Relaxed structures: BaPb3Al2Nb2O12

In BaPb3Al2Nb2O12, every Nb atom was replaced by Ta or Bi. Each began in the structure of BaPb3Al2Nb2O12, and the atoms and the lattice relaxed within its symmetry.

BaPb3Al2Nb2O12 (I4mm), relaxed in r2SCAN+rVV10 (our DFT code):
{"group": "I4mm", "cell": {"a": 5.598, "c": 15.69}, "sites": [["Al", "4b", 0, 0.5, 0.4999], ["Ba", "2a", 0, 0, 0.3809], ["Nb", "4b", 0, 0.5, 0.2479], ["O", "4b", 0, 0.5, 0.1242], ["O", "4b", 0, 0.5, 0.3773], ["O", "8c", 0.2473, 0.2473, 0.003], ["O", "8c", 0.2493, 0.2493, 0.252], ["Pb", "2a", 0, 0, 0.105], ["Pb", "2a", 0, 0, 0.6042], ["Pb", "2a", 0, 0, 0.8914]]}

BaPb3Al2Nb2O12 (I4mm), relaxed in PBE (CP2K):
{"group": "I4mm", "cell": {"a": 5.682, "c": 15.943}, "sites": [["Al", "4b", 0, 0.5, 0], ["Ba", "2a", 0, 0, 0.381], ["Nb", "4b", 0, 0.5, 0.2481], ["O", "4b", 0, 0.5, 0.125], ["O", "4b", 0, 0.5, 0.3766], ["O", "8c", 0.2476, 0.2476, 0.0028], ["O", "8c", 0.2494, 0.2494, 0.2514], ["Pb", "2a", 0, 0, 0.106], ["Pb", "2a", 0, 0, 0.6059], ["Pb", "2a", 0, 0, 0.8907]]}

BaPb3Al2Ta2O12 (I4mm), relaxed in PBEsol (our DFT code):
{"group": "I4mm", "cell": {"a": 5.593, "c": 15.711}, "sites": [["Al", "4b", 0, 0.5, 0.0001], ["Ba", "2a", 0, 0, 0.3814], ["O", "4b", 0, 0.5, 0.1242], ["O", "4b", 0, 0.5, 0.3768], ["O", "8c", 0.2476, 0.2476, 0.0024], ["O", "8c", 0.2489, 0.2489, 0.252], ["Pb", "2a", 0, 0, 0.1051], ["Pb", "2a", 0, 0, 0.6042], ["Pb", "2a", 0, 0, 0.8925], ["Ta", "4b", 0, 0.5, 0.2484]]}

BaPb3Al2Ta2O12 (I4mm), relaxed in r2SCAN+rVV10 (our DFT code):
{"group": "I4mm", "cell": {"a": 5.592, "c": 15.704}, "sites": [["Al", "4b", 0, 0.5, 0.0002], ["Ba", "2a", 0, 0, 0.3814], ["O", "4b", 0, 0.5, 0.1242], ["O", "4b", 0, 0.5, 0.377], ["O", "8c", 0.2473, 0.2473, 0.0027], ["O", "8c", 0.2492, 0.2492, 0.2518], ["Pb", "2a", 0, 0, 0.1051], ["Pb", "2a", 0, 0, 0.6041], ["Pb", "2a", 0, 0, 0.8923], ["Ta", "4b", 0, 0.5, 0.2482]]}

BaPb3Al2Bi2O12 (I4mm), unstable to distortion according to a learned potential, relaxed in PBEsol (our DFT code):
{"group": "I4mm", "cell": {"a": 5.72, "c": 16.204}, "sites": [["Al", "4b", 0, 0.5, 0.4968], ["Ba", "2a", 0, 0, 0.3821], ["Bi", "4b", 0, 0.5, 0.2448], ["O", "4b", 0, 0.5, 0.1173], ["O", "4b", 0, 0.5, 0.3813], ["O", "8c", 0.2482, 0.2482, 0.7644], ["O", "8c", 0.2494, 0.2494, 0.0028], ["Pb", "2a", 0, 0, 0.0924], ["Pb", "2a", 0, 0, 0.5948], ["Pb", "2a", 0, 0, 0.8815]]}

BaPb3Al2Bi2O12 (I4mm), unstable to distortion according to a learned potential, relaxed in r2SCAN+rVV10 (our DFT code):
{"group": "I4mm", "cell": {"a": 5.713, "c": 16.064}, "sites": [["Al", "4b", 0, 0.5, 0.498], ["Ba", "2a", 0, 0, 0.3819], ["Bi", "4b", 0, 0.5, 0.246], ["O", "4b", 0, 0.5, 0.1182], ["O", "4b", 0, 0.5, 0.3809], ["O", "8c", 0.2483, 0.2483, 0.0028], ["O", "8c", 0.2488, 0.2488, 0.7607], ["Pb", "2a", 0, 0, 0.0958], ["Pb", "2a", 0, 0, 0.5971], ["Pb", "2a", 0, 0, 0.8852]]}

BaPb3Al2Bi2O12 (I4mm), unstable to distortion according to a learned potential, relaxed in PBE (CP2K):
{"group": "I4mm", "cell": {"a": 5.833, "c": 16.744}, "sites": [["Al", "4b", 0, 0.5, 0.4958], ["Ba", "2a", 0, 0, 0.3815], ["Bi", "4b", 0, 0.5, 0.242], ["O", "4b", 0, 0.5, 0.1156], ["O", "4b", 0, 0.5, 0.3844], ["O", "8c", 0.2472, 0.2472, 0.7672], ["O", "8c", 0.2497, 0.2497, 0.5036], ["Pb", "2a", 0, 0, 0.0893], ["Pb", "2a", 0, 0, 0.5929], ["Pb", "2a", 0, 0, 0.8778]]}

BaPb3Al2Bi2O12 (I4mm), held on the lattice of BaPb3Al2Nb2O12, relaxed in r2SCAN (our DFT code):
{"group": "I4mm", "cell": {"a": 5.612, "c": 15.747}, "sites": [["Al", "4b", 0, 0.5, 0.4983], ["Ba", "2a", 0, 0, 0.3825], ["Bi", "4b", 0, 0.5, 0.2462], ["O", "4b", 0, 0.5, 0.1178], ["O", "4b", 0, 0.5, 0.3805], ["O", "8c", 0.2478, 0.2478, 0.0026], ["O", "8c", 0.2493, 0.2493, 0.7586], ["Pb", "2a", 0, 0, 0.0992], ["Pb", "2a", 0, 0, 0.5996], ["Pb", "2a", 0, 0, 0.8881]]}

BaPb3Al2Bi2O12 (I4mm), held on the lattice of BaPb3Al2Nb2O12, relaxed in PBEsol (our DFT code):
{"group": "I4mm", "cell": {"a": 5.595, "c": 15.686}, "sites": [["Al", "4b", 0, 0.5, 0.4972], ["Ba", "2a", 0, 0, 0.3827], ["Bi", "4b", 0, 0.5, 0.2451], ["O", "4b", 0, 0.5, 0.1166], ["O", "4b", 0, 0.5, 0.3803], ["O", "8c", 0.2485, 0.2485, 0.0024], ["O", "8c", 0.2488, 0.2488, 0.7617], ["Pb", "2a", 0, 0, 0.0978], ["Pb", "2a", 0, 0, 0.5988], ["Pb", "2a", 0, 0, 0.8858]]}

BaPb3Al2Bi2O12 (I4mm), held on the lattice of BaPb3Al2Nb2O12, relaxed in r2SCAN+rVV10 (our DFT code):
{"group": "I4mm", "cell": {"a": 5.598, "c": 15.691}, "sites": [["Al", "4b", 0, 0.5, 0.4982], ["Ba", "2a", 0, 0, 0.3826], ["Bi", "4b", 0, 0.5, 0.2462], ["O", "4b", 0, 0.5, 0.1177], ["O", "4b", 0, 0.5, 0.3804], ["O", "8c", 0.2478, 0.2478, 0.0026], ["O", "8c", 0.2492, 0.2492, 0.7585], ["Pb", "2a", 0, 0, 0.0997], ["Pb", "2a", 0, 0, 0.6], ["Pb", "2a", 0, 0, 0.8881]]}
